Relaxed structures: Gd2O3

In Gd2O3, one O atom in 18 (4-fold site) was replaced by H or As. All runs used one cell of 30 atoms, in which the atoms and the lattice relaxed.

H substituting for O (4-fold site) in Gd2O3 (P-3m1), 1 in 18, spin-polarized, relaxed in PBEsol:
{"group": "P31m", "cell": {"a": 6.407, "c": 11.688}, "sites": [["Gd", "1a", 0, 0, 0.1137], ["Gd", "1a", 0, 0, 0.6229], ["Gd", "2b", "1/3", "2/3", 0.127], ["Gd", "2b", "1/3", "2/3", 0.6234], ["Gd", "3c", 0, 0.3358, 0.8752], ["Gd", "3c", 0, 0.3381, 0.3784], ["H", "1a", 0, 0, 0.3221], ["O", "1a", 0, 0, 0.8251], ["O", "2b", "1/3", "2/3", 0.3236], ["O", "2b", "1/3", "2/3", 0.8211], ["O", "3c", 0, 0.3224, 0.1828], ["O", "3c", 0, 0.3339, 0.6758], ["O", "3c", 0, 0.6623, 0.0017], ["O", "3c", 0, 0.6717, 0.4948]]}

As substituting for O (4-fold site) in Gd2O3 (P-3m1), 1 in 18, spin-polarized, relaxed in PBEsol:
{"group": "P31m", "cell": {"a": 6.55, "c": 11.891}, "sites": [["As", "1a", 0, 0, 0.3539], ["Gd", "1a", 0, 0, 0.1104], ["Gd", "1a", 0, 0, 0.6286], ["Gd", "2b", "1/3", "2/3", 0.1118], ["Gd", "2b", "1/3", "2/3", 0.6331], ["Gd", "3c", 0, 0.3299, 0.8743], ["Gd", "3c", 0, 0.4035, 0.3725], ["O", "1a", 0, 0, 0.8258], ["O", "2b", "1/3", "2/3", 0.3064], ["O", "2b", "1/3", "2/3", 0.8274], ["O", "3c", 0, 0.3242, 0.6838], ["O", "3c", 0, 0.3367, 0.1661], ["O", "3c", 0, 0.6242, 0.5158], ["O", "3c", 0, 0.6743, 0.9955]]}

As substituting for O (4-fold site) in Gd2O3 (P-3m1), 1 in 18, spin-polarized, relaxed in r2SCAN:
{"group": "P31m", "cell": {"a": 6.591, "c": 12.06}, "sites": [["As", "1a", 0, 0, 0.3518], ["Gd", "1a", 0, 0, 0.1081], ["Gd", "1a", 0, 0, 0.6304], ["Gd", "2b", "1/3", "2/3", 0.1126], ["Gd", "2b", "1/3", "2/3", 0.6333], ["Gd", "3c", 0, 0.3303, 0.8739], ["Gd", "3c", 0, 0.4042, 0.3729], ["O", "1a", 0, 0, 0.8259], ["O", "2b", "1/3", "2/3", 0.3071], ["O", "2b", "1/3", "2/3", 0.8271], ["O", "3c", 0, 0.3237, 0.6843], ["O", "3c", 0, 0.3368, 0.1655], ["O", "3c", 0, 0.6224, 0.5161], ["O", "3c", 0, 0.6754, 0.9952]]}

As substituting for O (4-fold site) in Gd2O3 (P-3m1), 1 in 18, spin-polarized, relaxed in HISS:
{"group": "P31m", "cell": {"a": 6.582, "c": 12.071}, "sites": [["As", "1a", 0, 0, 0.3525], ["Gd", "1a", 0, 0, 0.1065], ["Gd", "1a", 0, 0, 0.6325], ["Gd", "2b", "1/3", "2/3", 0.113], ["Gd", "2b", "1/3", "2/3", 0.6329], ["Gd", "3c", 0, 0.3312, 0.8735], ["Gd", "3c", 0, 0.4049, 0.3721], ["O", "1a", 0, 0, 0.8266], ["O", "2b", "1/3", "2/3", 0.307], ["O", "2b", "1/3", "2/3", 0.8272], ["O", "3c", 0, 0.3235, 0.6848], ["O", "3c", 0, 0.3361, 0.1657], ["O", "3c", 0, 0.6194, 0.5156], ["O", "3c", 0, 0.6752, 0.9955]]}

As substituting for O (4-fold site) in Gd2O3 (P-3m1), 1 in 18, spin-polarized, relaxed in HSE06:
{"group": "P31m", "cell": {"a": 6.592, "c": 12.118}, "sites": [["As", "1a", 0, 0, 0.3537], ["Gd", "1a", 0, 0, 0.1068], ["Gd", "1a", 0, 0, 0.6334], ["Gd", "2b", "1/3", "2/3", 0.1132], ["Gd", "2b", "1/3", "2/3", 0.6331], ["Gd", "3c", 0, 0.3311, 0.8732], ["Gd", "3c", 0, 0.406, 0.3722], ["O", "1a", 0, 0, 0.8264], ["O", "2b", "1/3", "2/3", 0.3067], ["O", "2b", "1/3", "2/3", 0.8267], ["O", "3c", 0, 0.3232, 0.6849], ["O", "3c", 0, 0.3358, 0.1655], ["O", "3c", 0, 0.6173, 0.5159], ["O", "3c", 0, 0.6753, 0.9951]]}
